Relaxed structures: ZrPtSe2Te2

Biaxial strain was applied to a sheet of ZrPtSe2Te2 in its plane. Positive strain is tensile. Only the atoms relaxed in the strained cells.

A sheet of ZrPtSe2Te2, -1.5% biaxial strain in its plane, relaxed in r2SCAN (VASP):
6
Lattice="-6.3705 0 0 0 -3.8102 0 0 0 16.4882" pbc="T T F"
Se -4.16 0 6.536
Te -1.153 -1.905 6.688
Pt -3.405 -1.905 8.171
Zr -5.97 0 8.325
Te -2.278 0 9.636
Se -5.331 -1.905 10.009

A sheet of ZrPtSe2Te2, -1.5% biaxial strain in its plane, relaxed in PBEsol (VASP):
6
Lattice="-6.236 0 0 0 -3.7642 0 0 0 16.4882" pbc="T T F"
Se -4.062 0 6.51
Te -1.118 -1.882 6.699
Pt -3.374 -1.882 8.163
Zr -5.819 0 8.332
Te -2.224 0 9.624
Se -5.229 -1.882 10.038

A sheet of ZrPtSe2Te2, +1.5% biaxial strain in its plane, relaxed in r2SCAN (VASP):
6
Lattice="-6.5645 0 0 0 -3.9263 0 0 0 16.4882" pbc="T T F"
Se -4.283 0 6.592
Te -1.199 -1.963 6.736
Pt -3.487 -1.963 8.172
Zr -6.163 0 8.328
Te -2.361 0 9.584
Se -5.483 -1.963 9.954

A sheet of ZrPtSe2Te2, +1.5% biaxial strain in its plane, relaxed in PBEsol (VASP):
6
Lattice="-6.4259 0 0 0 -3.8788 0 0 0 16.4882" pbc="T T F"
Se -4.184 0 6.562
Te -1.162 -1.939 6.756
Pt -3.464 -1.939 8.161
Zr -6 0 8.338
Te -2.305 0 9.56
Se -5.376 -1.939 9.988

A sheet of ZrPtSe2Te2, +3% biaxial strain in its plane, relaxed in r2SCAN (VASP):
6
Lattice="-6.6615 0 0 0 -3.9843 0 0 0 16.4882" pbc="T T F"
Se -4.345 0 6.622
Te -1.223 -1.992 6.757
Pt -3.524 -1.992 8.174
Zr -6.262 0 8.328
Te -2.402 0 9.562
Se -5.56 -1.992 9.924

A sheet of ZrPtSe2Te2, +3% biaxial strain in its plane, relaxed in PBEsol (VASP):
6
Lattice="-6.5209 0 0 0 -3.9361 0 0 0 16.4882" pbc="T T F"
Se -4.246 0 6.589
Te -1.184 -1.968 6.781
Pt -3.505 -1.968 8.161
Zr -6.092 0 8.341
Te -2.346 0 9.532
Se -5.45 -1.968 9.962
